Relaxed structures: Ag2AuGaF6

Films of Ag2AuGaF6 with (010) faces were cut to different thicknesses. Each has the bulk's composition, and bare surfaces. Indices refer to the conventional cell of the ordered crystal (C2/m). The in-plane lattice was held at the bulk's, and all atoms relaxed.

The (010) surface of Ag2AuGaF6 (C2/m), 4.3 Å film, relaxed in HSE06:
10
Lattice="6.9938 -0.0299 0 -1.814 4.9174 0 0 0 15.8393" pbc="T T F"
Ag 2.59 2.444 6.481
F 0.408 2.136 6.604
F 4.772 2.752 6.604
Au 3.497 -0.015 7.92
F 5.409 0.543 7.92
Ga -0.907 2.459 7.92
F -0.229 4.344 7.92
F 0.408 2.136 9.235
F 4.772 2.752 9.235
Ag 2.59 2.444 9.358

The (010) surface of Ag2AuGaF6 (C2/m), 4.3 Å film, relaxed in PBEsol:
10
Lattice="6.9773 -0.0001 0 -1.7911 4.6735 0 0 0 15.8393" pbc="T T F"
F 0.426 2.034 6.586
Ag 2.593 2.337 6.551
F 4.76 2.64 6.586
Au 3.489 0 7.92
F 5.441 0.447 7.92
Ga -0.896 2.337 7.92
F -0.254 4.226 7.92
F 0.426 2.034 9.253
Ag 2.593 2.337 9.288
F 4.76 2.64 9.253

The (010) surface of Ag2AuGaF6 (C2/m), 4.3 Å film, relaxed in r2SCAN:
10
Lattice="7.0191 -0.0409 0 -1.8292 4.7272 0 0 0 15.8393" pbc="T T F"
Ag 2.595 2.343 6.529
F 0.408 2.062 6.602
F 4.782 2.624 6.602
Au 3.51 -0.02 7.92
F 5.466 0.438 7.92
Ga -0.915 2.364 7.92
F -0.276 4.248 7.92
F 0.408 2.062 9.237
F 4.782 2.624 9.237
Ag 2.595 2.343 9.31

The (010) surface of Ag2AuGaF6 (C2/m), 8.5 Å film, relaxed in HSE06:
20
Lattice="6.9938 -0.0299 0 -1.814 4.9174 0 0 0 20.113" pbc="T T F"
F 0.41 2.142 6.516
F 4.77 2.745 6.516
Ag 2.59 2.444 6.623
Ga -0.907 2.459 7.791
F 5.408 0.564 7.927
F -0.228 4.324 7.927
Au 3.497 -0.015 7.953
F 0.327 1.997 9.144
F 4.853 2.891 9.144
Ag 2.59 2.444 9.655
Ag 0 0 10.458
F 2.263 0.447 10.969
F 2.917 4.441 10.969
F 4.176 1.85 12.186
Au -0.907 2.459 12.161
F 1.004 3.037 12.186
Ga 3.497 -0.015 12.322
Ag 0 0 13.49
F 2.18 0.302 13.597
F 3 4.586 13.597

The (010) surface of Ag2AuGaF6 (C2/m), 8.5 Å film, relaxed in PBEsol:
20
Lattice="6.9773 -0.0001 0 -1.7911 4.6735 0 0 0 20.113" pbc="T T F"
F 0.431 2.04 6.537
F 4.755 2.633 6.537
Ag 2.593 2.337 6.728
Ga -0.896 2.337 7.822
Au 3.489 0 8.017
F 5.437 0.466 7.971
F -0.251 4.208 7.971
F 0.34 1.897 9.197
F 4.846 2.777 9.197
Ag 2.593 2.337 9.526
Ag 0 0 10.587
F 2.253 0.44 10.916
F 2.933 4.234 10.916
F 4.133 1.871 12.142
Au -0.896 2.337 12.096
F 1.053 2.803 12.142
Ga 3.489 0 12.291
Ag 0 0 13.385
F 2.162 0.296 13.576
F 3.024 4.377 13.576

The (010) surface of Ag2AuGaF6 (C2/m), 8.5 Å film, relaxed in r2SCAN:
20
Lattice="7.0191 -0.0409 0 -1.8292 4.7272 0 0 0 20.113" pbc="T T F"
F 0.412 2.07 6.572
F 4.778 2.616 6.572
Ag 2.595 2.343 6.743
Ga -0.915 2.364 7.839
Au 3.51 -0.02 8.049
F 5.473 0.452 7.999
F -0.283 4.234 7.999
F 0.329 1.955 9.204
F 4.861 2.731 9.204
Ag 2.595 2.343 9.61
Ag 0 0 10.503
F 2.266 0.388 10.909
F 2.924 4.298 10.909
F 4.141 1.85 12.114
Au -0.915 2.364 12.064
F 1.049 2.836 12.114
Ga 3.51 -0.02 12.274
Ag 0 0 13.37
F 2.183 0.273 13.541
F 3.007 4.413 13.541

The (010) surface of Ag2AuGaF6 (C2/m), 12.8 Å film, relaxed in HSE06:
30
Lattice="6.9938 -0.0299 0 -1.814 4.9174 0 0 0 24.3867" pbc="T T F"
F 0.41 2.14 6.454
Ag 2.59 2.444 6.514
F 4.77 2.747 6.454
Ga -0.907 2.459 7.735
F 5.406 0.564 7.848
F -0.226 4.323 7.848
Au 3.497 -0.015 7.863
F 0.326 1.991 9.087
F 4.854 2.896 9.087
Ag 2.59 2.444 9.508
Ag 0 0 10.481
F 2.266 0.454 10.868
F 2.914 4.433 10.868
Ga 3.497 -0.015 12.193
F 4.179 1.826 12.193
Au -0.907 2.459 12.193
F 1 3.062 12.193
F 2.266 0.454 13.518
F 2.914 4.433 13.518
Ag 0 0 13.905
Ag 2.59 2.444 14.878
F 0.326 1.991 15.3
F 4.854 2.896 15.3
Au 3.497 -0.015 16.524
F 5.406 0.564 16.539
F -0.226 4.323 16.539
Ga -0.907 2.459 16.652
F 0.41 2.14 17.932
Ag 2.59 2.444 17.873
F 4.77 2.747 17.932

The (010) surface of Ag2AuGaF6 (C2/m), 12.8 Å film, relaxed in PBEsol:
30
Lattice="6.9773 -0.0001 0 -1.7911 4.6735 0 0 0 24.3867" pbc="T T F"
F 0.43 2.034 6.554
F 4.756 2.639 6.554
Ag 2.593 2.337 6.671
Ga -0.896 2.337 7.85
Au 3.489 0 7.977
F 5.432 0.47 7.954
F -0.246 4.203 7.954
F 0.333 1.877 9.224
F 4.853 2.797 9.224
Ag 2.593 2.337 9.442
Ag 0 0 10.742
F 2.251 0.44 10.856
F 2.936 4.234 10.856
Ga 3.489 0 12.193
F 4.136 1.851 12.193
Au -0.896 2.337 12.193
F 1.05 2.822 12.193
F 2.251 0.44 13.531
F 2.936 4.234 13.531
Ag 0 0 13.644
Ag 2.593 2.337 14.944
F 0.333 1.877 15.163
F 4.853 2.797 15.163
Au 3.489 0 16.41
F 5.432 0.47 16.432
F -0.246 4.203 16.432
Ga -0.896 2.337 16.537
Ag 2.593 2.337 17.716
F 0.43 2.034 17.832
F 4.756 2.639 17.832

The (010) surface of Ag2AuGaF6 (C2/m), 12.8 Å film, relaxed in r2SCAN:
30
Lattice="7.0191 -0.0409 0 -1.8292 4.7272 0 0 0 24.3867" pbc="T T F"
F 0.411 2.062 6.617
F 4.779 2.624 6.617
Ag 2.595 2.343 6.707
Ga -0.915 2.364 7.894
Au 3.51 -0.02 8.032
F 5.466 0.458 8.009
F -0.276 4.228 8.009
F 0.322 1.931 9.259
F 4.868 2.756 9.259
Ag 2.595 2.343 9.538
Ag 0 0 10.688
F 2.265 0.39 10.868
F 2.925 4.296 10.868
Ga 3.51 -0.02 12.193
F 4.136 1.834 12.193
Au -0.915 2.364 12.193
F 1.054 2.853 12.193
F 2.265 0.39 13.519
F 2.925 4.296 13.519
Ag 0 0 13.698
Ag 2.595 2.343 14.848
F 0.322 1.931 15.128
F 4.868 2.756 15.128
Au 3.51 -0.02 16.355
F 5.466 0.458 16.378
F -0.276 4.228 16.378
Ga -0.915 2.364 16.492
Ag 2.595 2.343 17.679
F 0.411 2.062 17.77
F 4.779 2.624 17.77

The (010) surface of Ag2AuGaF6 (C2/m), 17.1 Å film, relaxed in HSE06:
40
Lattice="6.9938 -0.0299 0 -1.814 4.9174 0 0 0 28.6604" pbc="T T F"
F 0.41 2.141 6.409
F 4.77 2.747 6.409
Ag 2.59 2.444 6.474
Ga -0.907 2.459 7.69
Au 3.497 -0.015 7.822
F 5.406 0.564 7.806
F -0.226 4.323 7.806
F 0.326 1.99 9.041
F 4.854 2.897 9.041
Ag 2.59 2.444 9.477
Ag 0 0 10.432
F 2.263 0.453 10.831
F 2.917 4.434 10.831
F 4.182 1.824 12.129
Au -0.907 2.459 12.118
F 0.998 3.063 12.129
Ga 3.497 -0.015 12.16
F 2.268 0.46 13.483
F 2.912 4.427 13.483
Ag 0 0 13.702
Ag 2.59 2.444 14.959
F 0.322 1.983 15.178
F 4.857 2.904 15.178
Au 3.497 -0.015 16.542
F 5.402 0.589 16.531
Ga -0.907 2.459 16.501
F -0.222 4.298 16.531
F 0.327 1.991 17.829
F 4.853 2.897 17.829
Ag 2.59 2.444 18.229
Ag 0 0 19.183
F 2.264 0.453 19.619
F 2.916 4.434 19.619
Au -0.907 2.459 20.839
F 4.178 1.85 20.855
F 1.002 3.038 20.855
Ga 3.497 -0.015 20.971
Ag 0 0 22.186
F 2.18 0.303 22.251
F 3 4.585 22.251

The (010) surface of Ag2AuGaF6 (C2/m), 17.1 Å film, relaxed in PBEsol:
40
Lattice="6.9773 -0.0001 0 -1.7911 4.6735 0 0 0 28.6604" pbc="T T F"
F 0.43 2.036 6.551
F 4.756 2.637 6.551
Ag 2.593 2.337 6.688
Ga -0.896 2.337 7.844
Au 3.489 0 7.991
F 5.434 0.469 7.962
F -0.247 4.205 7.962
F 0.336 1.882 9.218
F 4.85 2.791 9.218
Ag 2.593 2.337 9.468
Ag 0 0 10.703
F 2.249 0.441 10.88
F 2.937 4.232 10.88
Ga 3.489 0 12.225
F 4.14 1.849 12.181
Au -0.896 2.337 12.162
F 1.046 2.824 12.181
Ag 0 0 13.563
F 2.255 0.455 13.56
F 2.931 4.218 13.56
F 0.338 1.882 15.1
Ag 2.593 2.337 15.097
F 4.848 2.792 15.1
Ga -0.896 2.337 16.436
Au 3.489 0 16.498
F 5.43 0.487 16.48
F -0.244 4.186 16.48
F 0.344 1.895 17.781
F 4.843 2.778 17.781
Ag 2.593 2.337 17.958
Ag 0 0 19.193
F 2.257 0.455 19.443
F 2.929 4.219 19.443
F 4.137 1.868 20.698
Au -0.896 2.337 20.67
F 1.049 2.805 20.698
Ga 3.489 0 20.816
Ag 0 0 21.972
F 2.163 0.301 22.109
F 3.023 4.373 22.109

The (010) surface of Ag2AuGaF6 (C2/m), 17.1 Å film, relaxed in r2SCAN:
40
Lattice="7.0191 -0.0409 0 -1.8292 4.7272 0 0 0 28.6604" pbc="T T F"
F 0.411 2.065 6.636
F 4.779 2.621 6.636
Ag 2.595 2.343 6.752
Ga -0.915 2.364 7.911
F 5.467 0.456 8.04
F -0.277 4.23 8.04
Au 3.51 -0.02 8.071
F 0.325 1.936 9.274
F 4.865 2.75 9.274
Ag 2.595 2.343 9.593
Ag 0 0 10.67
F 2.264 0.393 10.921
F 2.926 4.293 10.921
F 4.143 1.829 12.207
Au -0.915 2.364 12.184
F 1.047 2.857 12.207
Ga 3.51 -0.02 12.254
Ag 0 0 13.621
F 2.271 0.413 13.578
F 2.918 4.273 13.578
Ag 2.595 2.343 15.04
F 0.324 1.93 15.083
F 4.866 2.756 15.083
Ga -0.915 2.364 16.406
Au 3.51 -0.02 16.476
F 5.471 0.473 16.453
F -0.281 4.213 16.453
F 0.331 1.95 17.739
F 4.859 2.737 17.739
Ag 2.595 2.343 17.99
Ag 0 0 19.067
F 2.27 0.407 19.387
F 2.92 4.279 19.387
F 4.147 1.846 20.62
Au -0.915 2.364 20.589
F 1.043 2.84 20.62
Ga 3.51 -0.02 20.749
Ag 0 0 21.908
F 2.184 0.278 22.024
F 3.006 4.409 22.024
